Relaxed structures: CaMgC3

In CaMgC3, every C atom was replaced by Si or Ge. Each began in the structure of CaMgC3, and the atoms and the lattice relaxed within its symmetry.

CaMgC3 (Pmn21), relaxed in TM (VASP):
{"group": "Pmn2_1", "cell": {"a": 3.889, "b": 5.779, "c": 6.391}, "sites": [["C", "2a", 0, 0.0092, 0.9057], ["C", "2a", 0, 0.5874, 0.0723], ["C", "2a", 0, 0.8086, 0.9994], ["Ca", "2a", 0, 0.2005, 0.2491], ["Mg", "2a", 0, 0.3467, 0.7734]]}

CaMgSi3 (Pmn21), relaxed in PBEsol (our DFT code):
{"group": "Pmn2_1", "cell": {"a": 4.109, "b": 8.077, "c": 6.679}, "sites": [["Ca", "2a", 0, 0.2568, 0.7506], ["Mg", "2a", 0, 0.3917, 0.2449], ["Si", "2a", 0, 0.0677, 0.1628], ["Si", "2a", 0, 0.6133, 0.9737], ["Si", "2a", 0, 0.891, 0.868]]}

CaMgSi3 (Pmn21), relaxed in TM (VASP):
{"group": "Pmn2_1", "cell": {"a": 4.076, "b": 8.047, "c": 6.677}, "sites": [["Ca", "2a", 0, 0.2544, 0.7499], ["Mg", "2a", 0, 0.3893, 0.2431], ["Si", "2a", 0, 0.0658, 0.1648], ["Si", "2a", 0, 0.6101, 0.972], ["Si", "2a", 0, 0.8884, 0.8702]]}

CaMgSi3 (Pmn21), relaxed in LDA (CP2K):
{"group": "Pmn2_1", "cell": {"a": 4.099, "b": 8.054, "c": 6.618}, "sites": [["Ca", "2a", 0, 0.2576, 0.7513], ["Mg", "2a", 0, 0.3979, 0.2446], ["Si", "2a", 0, 0.0703, 0.1637], ["Si", "2a", 0, 0.6179, 0.9716], ["Si", "2a", 0, 0.8948, 0.8687]]}

CaMgGe3 (Pmn21), relaxed in PBEsol (our DFT code):
{"group": "Pmn2_1", "cell": {"a": 4.294, "b": 8.241, "c": 6.857}, "sites": [["Ca", "2a", 0, 0.2604, 0.7431], ["Ge", "2a", 0, 0.0867, 0.1556], ["Ge", "2a", 0, 0.6077, 0.9749], ["Ge", "2a", 0, 0.8958, 0.8676], ["Mg", "2a", 0, 0.4037, 0.2588]]}

CaMgGe3 (Pmn21), relaxed in LDA (CP2K):
{"group": "Pmn2_1", "cell": {"a": 4.27, "b": 8.207, "c": 6.78}, "sites": [["Ca", "2a", 0, 0.2599, 0.7439], ["Ge", "2a", 0, 0.0866, 0.159], ["Ge", "2a", 0, 0.6127, 0.9724], ["Ge", "2a", 0, 0.8993, 0.8695], ["Mg", "2a", 0, 0.4072, 0.2552]]}
